Relaxed structures: WSe2

The amount of Rh in WSe2 was varied, by putting it in place of one W atom in cells of 24 and 12 atoms. In each cell the atoms and the lattice relaxed.

Rh substituting for W in WSe2 (P63/mmc), 12.5% Rh, relaxed in r2SCAN+D3(BJ):
{"group": "Amm2", "cell": {"a": 13.044, "b": 6.55, "c": 11.586}, "sites": [["Rh", "2a", 0, 0, 0.1966], ["Se", "4c", 0.126, 0, 0.8236], ["Se", "4c", 0.1345, 0, 0.3443], ["Se", "4c", 0.3724, 0, 0.667], ["Se", "4c", 0.3729, 0, 0.1676], ["Se", "8f", 0.123, 0.2386, 0.0808], ["Se", "8f", 0.3729, 0.2495, 0.9176], ["W", "2a", 0, 0, 0.6593], ["W", "2b", 0.5, 0, 0.3337], ["W", "2b", 0.5, 0, 0.833], ["W", "4d", 0, 0.2468, 0.4093], ["W", "4e", 0.5, 0.2498, 0.5836]]}

Rh substituting for W in WSe2 (P63/mmc), 12.5% Rh, relaxed in rVV10:
{"group": "Amm2", "cell": {"a": 13.156, "b": 6.663, "c": 11.778}, "sites": [["Rh", "2a", 0, 0, 0.1966], ["Se", "4c", 0.1272, 0, 0.8239], ["Se", "4c", 0.137, 0, 0.3443], ["Se", "4c", 0.371, 0, 0.6671], ["Se", "4c", 0.3715, 0, 0.1677], ["Se", "8f", 0.1242, 0.2392, 0.0805], ["Se", "8f", 0.3715, 0.2494, 0.9177], ["W", "2a", 0, 0, 0.6598], ["W", "2b", 0.5, 0, 0.3339], ["W", "2b", 0.5, 0, 0.833], ["W", "4d", 0, 0.2449, 0.4087], ["W", "4e", 0.5, 0.2497, 0.5837]]}

Rh substituting for W in WSe2 (P63/mmc), 25% Rh, relaxed in r2SCAN+D3(BJ):
12
Lattice="3.3265 0 0 -1.6633 2.8808 0 0 0 25.7416" pbc="T T T"
Se 1.663 0.96 1.66
Rh 0 1.921 3.218
Se 1.663 0.96 4.775
Se 0 1.921 7.921
W 1.663 0.96 9.576
Se 0 1.921 11.229
Se 1.663 0.96 14.435
W 0 1.921 16.089
Se 1.663 0.96 17.742
Se 0 1.921 20.948
W 1.663 0.96 22.601
Se 0 1.921 24.256

Rh substituting for W in WSe2 (P63/mmc), 25% Rh, relaxed in rVV10:
12
Lattice="3.3852 0 0 -1.6926 2.9316 0 0 0 25.9396" pbc="T T T"
Se 1.693 0.977 1.648
Rh 0 1.954 3.242
Se 1.693 0.977 4.837
Se 0 1.954 7.968
W 1.693 0.977 9.654
Se 0 1.954 11.339
Se 1.693 0.977 14.528
W 0 1.954 16.212
Se 1.693 0.977 17.897
Se 0 1.954 21.086
W 1.693 0.977 22.771
Se 0 1.954 24.456
